Relaxed structures: NbMoS4

Biaxial strain was applied to NbMoS4 in the (0001) plane. Positive strain is tensile. The atoms and the rest of the lattice relaxed, so that the only stress is the imposed one.

NbMoS4 (P-6m2), +1% biaxial strain in the (0001) plane, relaxed in PBE+D3(BJ):
{"group": "P-6m2", "cell": {"a": 3.258, "c": 11.941}, "sites": [["Mo", "1c", "1/3", "2/3", 0], ["Nb", "1b", 0, 0, 0.5], ["S", "2g", 0, 0, 0.1279], ["S", "2h", "1/3", "2/3", 0.3675]]}

NbMoS4 (P-6m2), +2% biaxial strain in the (0001) plane, relaxed in PBE+D3(BJ):
{"group": "P-6m2", "cell": {"a": 3.291, "c": 11.915}, "sites": [["Mo", "1c", "1/3", "2/3", 0], ["Nb", "1b", 0, 0, 0.5], ["S", "2g", 0, 0, 0.1274], ["S", "2h", "1/3", "2/3", 0.3682]]}

NbMoS4 (P-6m2), +3% biaxial strain in the (0001) plane, relaxed in PBE+D3(BJ):
{"group": "P-6m2", "cell": {"a": 3.323, "c": 11.886}, "sites": [["Mo", "1c", "1/3", "2/3", 0], ["Nb", "1b", 0, 0, 0.5], ["S", "2g", 0, 0, 0.1269], ["S", "2h", "1/3", "2/3", 0.3688]]}

NbMoS4 (P-6m2), +3% biaxial strain in the (0001) plane, other dimensions held, relaxed in PBE+D3(BJ):
{"group": "P-6m2", "cell": {"a": 3.323, "c": 11.967}, "sites": [["Mo", "1c", "1/3", "2/3", 0], ["Nb", "1b", 0, 0, 0.5], ["S", "2g", 0, 0, 0.1262], ["S", "2h", "1/3", "2/3", 0.3696]]}
